Relaxed structures: Zr2CoGe

In Zr2CoGe, every Co atom was replaced by Fe, Ni, Ru or Rh. Each began in the structure of Zr2CoGe, and the atoms and the lattice relaxed within its symmetry.

Zr2CoGe (P21/m), relaxed in MS0 (VASP):
{"group": "P2_1/m", "cell": {"a": 5.394, "b": 3.729, "c": 7.475, "beta": 111.04}, "sites": [["Co", "2e", 0.3694, 0.25, 0.7099], ["Ge", "2e", 0.1303, 0.75, 0.7899], ["Zr", "2e", 0.2367, 0.75, 0.4423], ["Zr", "2e", 0.3107, 0.25, 0.0909]]}

Zr2CoGe (P21/m), relaxed in HSEsol (our DFT code):
{"group": "P2_1/m", "cell": {"a": 5.36, "b": 3.738, "c": 7.356, "beta": 111.1}, "sites": [["Co", "2e", 0.3382, 0.25, 0.71], ["Ge", "2e", 0.3396, 0.25, 0.2106], ["Zr", "2e", 0.203, 0.75, 0.4428], ["Zr", "2e", 0.2205, 0.75, 0.9069]]}

Zr2CoGe (P21/m), relaxed in HSE06 (our DFT code):
{"group": "P2_1/m", "cell": {"a": 5.389, "b": 3.768, "c": 7.446, "beta": 111.16}, "sites": [["Co", "2e", 0.3759, 0.25, 0.7113], ["Ge", "2e", 0.1292, 0.75, 0.7885], ["Zr", "2e", 0.2415, 0.75, 0.4423], ["Zr", "2e", 0.3138, 0.25, 0.0926]]}

Zr2FeGe (P21/m), relaxed in PBEsol (our DFT code):
{"group": "P2_1/m", "cell": {"a": 5.403, "b": 3.761, "c": 7.289, "beta": 110.56}, "sites": [["Fe", "2e", 0.3425, 0.25, 0.7118], ["Ge", "2e", 0.3337, 0.25, 0.2082], ["Zr", "2e", 0.2095, 0.75, 0.4473], ["Zr", "2e", 0.2231, 0.75, 0.9057]]}

Zr2FeGe (P21/m), relaxed in r2SCAN+rVV10 (our DFT code):
{"group": "P2_1/m", "cell": {"a": 5.419, "b": 3.83, "c": 7.263, "beta": 110.47}, "sites": [["Fe", "2e", 0.3427, 0.25, 0.7135], ["Ge", "2e", 0.334, 0.25, 0.2093], ["Zr", "2e", 0.2081, 0.75, 0.4474], ["Zr", "2e", 0.2253, 0.75, 0.9062]]}

Zr2FeGe (P21/m), relaxed in HSEsol (our DFT code) (doubtful: it relaxed to a cell whose proportions differ from the given one's by over 8%):
{"group": "P2_1/m", "cell": {"a": 5.358, "b": 3.957, "c": 6.931, "beta": 110.56}, "sites": [["Fe", "2e", 0.3467, 0.25, 0.7094], ["Ge", "2e", 0.3311, 0.25, 0.2178], ["Zr", "2e", 0.196, 0.75, 0.4429], ["Zr", "2e", 0.2347, 0.75, 0.9101]]}

Zr2FeGe (P21/m), relaxed in HSE06 (our DFT code) (doubtful: it relaxed to a cell whose proportions differ from the given one's by over 8%):
{"group": "P2_1/m", "cell": {"a": 5.4, "b": 4.008, "c": 6.957, "beta": 110.52}, "sites": [["Fe", "2e", 0.3467, 0.25, 0.7081], ["Ge", "2e", 0.3304, 0.25, 0.2193], ["Zr", "2e", 0.1933, 0.75, 0.4421], ["Zr", "2e", 0.2362, 0.75, 0.9106]]}

Zr2NiGe (P21/m), relaxed in PBEsol (our DFT code):
{"group": "P2_1/m", "cell": {"a": 5.372, "b": 3.741, "c": 7.428, "beta": 110.77}, "sites": [["Ge", "2e", 0.3412, 0.25, 0.2081], ["Ni", "2e", 0.3504, 0.25, 0.7043], ["Zr", "2e", 0.2067, 0.75, 0.4385], ["Zr", "2e", 0.2142, 0.75, 0.9142]]}

Zr2NiGe (P21/m), relaxed in r2SCAN+rVV10 (our DFT code):
{"group": "P2_1/m", "cell": {"a": 5.392, "b": 3.73, "c": 7.56, "beta": 110.84}, "sites": [["Ge", "2e", 0.1343, 0.75, 0.7917], ["Ni", "2e", 0.3582, 0.25, 0.7039], ["Zr", "2e", 0.2297, 0.75, 0.4391], ["Zr", "2e", 0.3005, 0.25, 0.0849]]}

Zr2NiGe (P21/m), relaxed in HSEsol (our DFT code):
{"group": "P2_1/m", "cell": {"a": 5.371, "b": 3.725, "c": 7.427, "beta": 110.78}, "sites": [["Ge", "2e", 0.3411, 0.25, 0.2078], ["Ni", "2e", 0.3513, 0.25, 0.7045], ["Zr", "2e", 0.2097, 0.75, 0.4402], ["Zr", "2e", 0.2141, 0.75, 0.9142]]}

Zr2NiGe (P21/m), relaxed in HSE06 (our DFT code):
{"group": "P2_1/m", "cell": {"a": 5.408, "b": 3.751, "c": 7.509, "beta": 110.85}, "sites": [["Ge", "2e", 0.3411, 0.25, 0.2078], ["Ni", "2e", 0.3494, 0.25, 0.7042], ["Zr", "2e", 0.2099, 0.75, 0.44], ["Zr", "2e", 0.2146, 0.75, 0.9147]]}

Zr2RuGe (P21/m), unstable to distortion according to a learned potential, relaxed in PBEsol (our DFT code):
{"group": "P2_1/m", "cell": {"a": 5.43, "b": 4.072, "c": 7.107, "beta": 110.49}, "sites": [["Ge", "2e", 0.3202, 0.25, 0.2073], ["Ru", "2e", 0.3445, 0.25, 0.7108], ["Zr", "2e", 0.2064, 0.75, 0.441], ["Zr", "2e", 0.2262, 0.75, 0.9112]]}

Zr2RuGe (P21/m), unstable to distortion according to a learned potential, relaxed in r2SCAN+rVV10 (our DFT code):
{"group": "P2_1/m", "cell": {"a": 5.459, "b": 4.086, "c": 7.175, "beta": 110.43}, "sites": [["Ge", "2e", 0.3181, 0.25, 0.2074], ["Ru", "2e", 0.3453, 0.25, 0.7115], ["Zr", "2e", 0.2078, 0.75, 0.443], ["Zr", "2e", 0.2283, 0.75, 0.9105]]}

Zr2RuGe (P21/m), unstable to distortion according to a learned potential, relaxed in HSEsol (our DFT code):
{"group": "P2_1/m", "cell": {"a": 5.403, "b": 4.15, "c": 6.958, "beta": 110.38}, "sites": [["Ge", "2e", 0.3198, 0.25, 0.2134], ["Ru", "2e", 0.3499, 0.25, 0.7107], ["Zr", "2e", 0.2019, 0.75, 0.4408], ["Zr", "2e", 0.232, 0.75, 0.9125]]}

Zr2RuGe (P21/m), unstable to distortion according to a learned potential, relaxed in HSE06 (our DFT code):
{"group": "P2_1/m", "cell": {"a": 5.444, "b": 4.175, "c": 7.025, "beta": 110.49}, "sites": [["Ge", "2e", 0.3191, 0.25, 0.214], ["Ru", "2e", 0.3502, 0.25, 0.7107], ["Zr", "2e", 0.2013, 0.75, 0.4413], ["Zr", "2e", 0.2331, 0.75, 0.9121]]}

Zr2RhGe (P21/m), relaxed in PBEsol (our DFT code):
{"group": "P2_1/m", "cell": {"a": 5.453, "b": 3.996, "c": 7.213, "beta": 110.63}, "sites": [["Ge", "2e", 0.3236, 0.25, 0.2049], ["Rh", "2e", 0.3456, 0.25, 0.7031], ["Zr", "2e", 0.2053, 0.75, 0.4349], ["Zr", "2e", 0.2186, 0.75, 0.9138]]}

Zr2RhGe (P21/m), relaxed in MS0 (VASP):
{"group": "P2_1/m", "cell": {"a": 5.47, "b": 3.967, "c": 7.391, "beta": 110.87}, "sites": [["Ge", "2e", 0.3259, 0.25, 0.2071], ["Rh", "2e", 0.3463, 0.25, 0.7068], ["Zr", "2e", 0.2061, 0.75, 0.4361], ["Zr", "2e", 0.2193, 0.75, 0.9144]]}

Zr2RhGe (P21/m), relaxed in r2SCAN+rVV10 (our DFT code):
{"group": "P2_1/m", "cell": {"a": 5.477, "b": 3.981, "c": 7.341, "beta": 110.57}, "sites": [["Ge", "2e", 0.3228, 0.25, 0.2043], ["Rh", "2e", 0.3417, 0.25, 0.7044], ["Zr", "2e", 0.2076, 0.75, 0.4364], ["Zr", "2e", 0.2194, 0.75, 0.9138]]}

Zr2RhGe (P21/m), relaxed in HSEsol (our DFT code):
{"group": "P2_1/m", "cell": {"a": 5.451, "b": 4.009, "c": 7.13, "beta": 110.39}, "sites": [["Ge", "2e", 0.3235, 0.25, 0.2063], ["Rh", "2e", 0.3458, 0.25, 0.7024], ["Zr", "2e", 0.206, 0.75, 0.436], ["Zr", "2e", 0.2185, 0.75, 0.9141]]}

Zr2RhGe (P21/m), relaxed in HSE06 (our DFT code):
{"group": "P2_1/m", "cell": {"a": 5.49, "b": 4.034, "c": 7.197, "beta": 110.36}, "sites": [["Ge", "2e", 0.3234, 0.25, 0.206], ["Rh", "2e", 0.3448, 0.25, 0.7027], ["Zr", "2e", 0.2061, 0.75, 0.4363], ["Zr", "2e", 0.2183, 0.75, 0.9137]]}

Zr2RuGe (P21/m), held on the lattice of Zr2CoGe, relaxed in r2SCAN (our DFT code):
{"group": "P2_1/m", "cell": {"a": 5.421, "b": 3.753, "c": 7.492, "beta": 111.13}, "sites": [["Ge", "2e", 0.3182, 0.25, 0.2026], ["Ru", "2e", 0.3363, 0.25, 0.7091], ["Zr", "2e", 0.2094, 0.75, 0.4406], ["Zr", "2e", 0.2214, 0.75, 0.9104]]}

Zr2RuGe (P21/m), held on the lattice of Zr2CoGe, relaxed in PBEsol (our DFT code):
{"group": "P2_1/m", "cell": {"a": 5.392, "b": 3.739, "c": 7.343, "beta": 110.93}, "sites": [["Ge", "2e", 0.3191, 0.25, 0.2028], ["Ru", "2e", 0.3373, 0.25, 0.7078], ["Zr", "2e", 0.2083, 0.75, 0.4385], ["Zr", "2e", 0.2195, 0.75, 0.9113]]}

Zr2RuGe (P21/m), held on the lattice of Zr2CoGe, relaxed in r2SCAN+rVV10 (our DFT code):
{"group": "P2_1/m", "cell": {"a": 5.406, "b": 3.746, "c": 7.458, "beta": 111.09}, "sites": [["Ge", "2e", 0.3182, 0.25, 0.2026], ["Ru", "2e", 0.3363, 0.25, 0.7089], ["Zr", "2e", 0.2093, 0.75, 0.4401], ["Zr", "2e", 0.221, 0.75, 0.9108]]}

Zr2RuGe (P21/m), held on the lattice of Zr2CoGe, relaxed in HSEsol (our DFT code):
{"group": "P2_1/m", "cell": {"a": 5.359, "b": 3.737, "c": 7.362, "beta": 111.11}, "sites": [["Ge", "2e", 0.3185, 0.25, 0.2034], ["Ru", "2e", 0.3369, 0.25, 0.71], ["Zr", "2e", 0.2089, 0.75, 0.4413], ["Zr", "2e", 0.222, 0.75, 0.9087]]}

Zr2RuGe (P21/m), held on the lattice of Zr2CoGe, relaxed in HSE06 (our DFT code):
{"group": "P2_1/m", "cell": {"a": 5.388, "b": 3.767, "c": 7.451, "beta": 111.16}, "sites": [["Ge", "2e", 0.1152, 0.75, 0.7964], ["Ru", "2e", 0.3738, 0.25, 0.7106], ["Zr", "2e", 0.2336, 0.75, 0.4419], ["Zr", "2e", 0.3144, 0.25, 0.0919]]}
